Relaxed structures: LuMn2Ge2

In LuMn2Ge2, a fraction x of the Mn atoms was replaced by Ni. Every composition used one cell of 10 atoms with 4 of these sites, and the atoms and the lattice relaxed.

LuMn2Ge2 (Fmmm), spin-polarized, relaxed in PBEsol:
{"group": "Fmmm", "cell": {"a": 5.428, "b": 5.43, "c": 10.597}, "sites": [["Ge", "8i", 0, 0, 0.3825], ["Lu", "4a", 0, 0, 0], ["Mn", "8f", 0.25, 0.25, 0.25]]}

LuMn2Ge2 (Fmmm), spin-polarized, relaxed in r2SCAN (doubtful):
{"group": "Fmmm", "cell": {"a": 5.68, "b": 5.687, "c": 10.857}, "sites": [["Ge", "8i", 0, 0, 0.3876], ["Lu", "4a", 0, 0, 0], ["Mn", "8f", 0.25, 0.25, 0.25]]}

Lu2Mn3NiGe4 (C222), spin-polarized, relaxed in r2SCAN (doubtful):
{"group": "C222", "cell": {"a": 5.617, "b": 10.702, "c": 5.628}, "sites": [["Ge", "8l", 0.2449, 0.1355, 0.2551], ["Lu", "4k", 0.25, 0.25, 0.7509], ["Mn", "2a", 0, 0, 0], ["Mn", "2b", 0, 0.5, 0], ["Mn", "2c", 0, 0.5, 0.5], ["Ni", "2d", 0, 0, 0.5]]}

LuMnNiGe2 (I-4m2), spin-polarized, relaxed in PBEsol:
{"group": "I-4m2", "cell": {"a": 3.87, "c": 10.262}, "sites": [["Ge", "4e", 0, 0, 0.3792], ["Lu", "2a", 0, 0, 0], ["Mn", "2c", 0, 0.5, 0.25], ["Ni", "2d", 0, 0.5, 0.75]]}

LuMnNiGe2 (started in I-4m2), spin-polarized, relaxed in r2SCAN (doubtful):
{"group": "F222", "cell": {"a": 5.597, "b": 5.608, "c": 10.435}, "sites": [["Ge", "8g", 0, 0, 0.3832], ["Lu", "4a", 0, 0, 0], ["Mn", "4d", 0.25, 0.25, 0.75], ["Ni", "4c", 0.25, 0.25, 0.25]]}

Lu2MnNi3Ge4 (C222), relaxed in r2SCAN (doubtful: a missing or small moment may come from starting with too little spin, or none):
{"group": "C222", "cell": {"a": 5.593, "b": 9.87, "c": 5.596}, "sites": [["Ge", "8l", 0.2475, 0.1237, 0.2483], ["Lu", "4k", 0.25, 0.25, 0.7483], ["Mn", "2a", 0, 0, 0], ["Ni", "2b", 0, 0.5, 0], ["Ni", "2c", 0, 0.5, 0.5], ["Ni", "2d", 0, 0, 0.5]]}

LuNi2Ge2 (Fmmm), relaxed in PBEsol:
{"group": "Fmmm", "cell": {"a": 5.6, "b": 5.616, "c": 9.662}, "sites": [["Ge", "8i", 0, 0, 0.3734], ["Lu", "4a", 0, 0, 0], ["Ni", "8f", 0.25, 0.25, 0.25]]}

LuNi2Ge2 (Fmmm), relaxed in r2SCAN:
{"group": "Fmmm", "cell": {"a": 5.628, "b": 5.648, "c": 9.698}, "sites": [["Ge", "8i", 0, 0, 0.373], ["Lu", "4a", 0, 0, 0], ["Ni", "8f", 0.25, 0.25, 0.25]]}

LuNi2Ge2 (Fmmm), relaxed in HSE06:
{"group": "Fmmm", "cell": {"a": 5.683, "b": 5.74, "c": 9.53}, "sites": [["Ge", "8i", 0, 0, 0.3698], ["Lu", "4a", 0, 0, 0], ["Ni", "8f", 0.25, 0.25, 0.25]]}
